Hexagonal Nb2CrPt9 from first principles

The starting structure is that of NbRh3 (P63/mmc), with the Nb on one of its sites replaced by Cr, and Rh replaced by Pt.

Method
VASP relaxed the atoms and the lattice in PBE, with PBE PAW potentials (Cr_pv, Nb_pv, Pt), a 520 eV cutoff, Gaussian smearing of 0.1 eV and 6×6×2 k-points along the computed cell's own vectors. The spins are collinear and spin–orbit coupling is left out, so no moment has an orbital part. An atom's moment is the part within a sphere round it, so the atoms' moments needn't add up to the cell's. In a test, such moments on V to Ni lay typically 0.2 to 0.4 μB from measured ordered moments. In a test, a search of spin orders like the one below ended with antiparallel spins for three in four known antiferromagnets, and with parallel ones for seven in eight ferromagnets.

Computing times, on virtual CPUs of a shared Intel Xeon server
Method | k-points | Work | Runs | Total CPU time
PBE (VASP) | 6×6×2 | 1 cell of 24 atoms, relaxed | 3 | 3.3 h
A total includes any relaxation, mostly from another method's geometry, and further runs for band edges, spin states, other properties or references, whose cells and meshes can differ.

The PBE formation energy is against the pure elements, each relaxed by the same method, and has no fitted corrections. In a test on known compounds, such values lay typically 0.05 eV per atom from measured enthalpies, and over 0.18 in one case of ten. It doesn't show whether the crystal is stable against other compounds.

Structure
The crystal is hexagonal, P63/mmc (No. 194), with a = 5.623 Å, c = 13.809 Å. These and the sites are of the conventional cell, and the computed one has 24 atoms.

Element | Site | Position | Spin moment in PBE (μB)
Cr | 2b | 0, 0, 1/4 | 3.31
Nb | 4f | 1/3, 2/3, 0.0871 | 0.09
Pt | 6h | 0.5008, 0.0015, 1/4 | 0.01
Pt | 12k | 0.3346, 0.1673, 0.0815 | 0.03

Results
Net spin moment of the 24-atom cell: PBE gives 7.80 μB
Formation energy: PBE gives −0.503 eV/atom
Volume: PBE gives 15.76 Å³ per atom

In PBE the state given has parallel spins, and no gap or one of under 0.1 eV. Its spins started with sizes of 3 μB on Cr. The crystal was first relaxed from a start with parallel spins, and one other pattern of signs was then tried at that geometry. The first state is the one given. The other had antiparallel spins that cancel, and lay 13 meV per atom of Cr above it. An order that wasn't tried may lie lower. The relaxation kept the symmetry of the atoms and their starting spins. Any distortions of under 0.02 Å were then averaged out.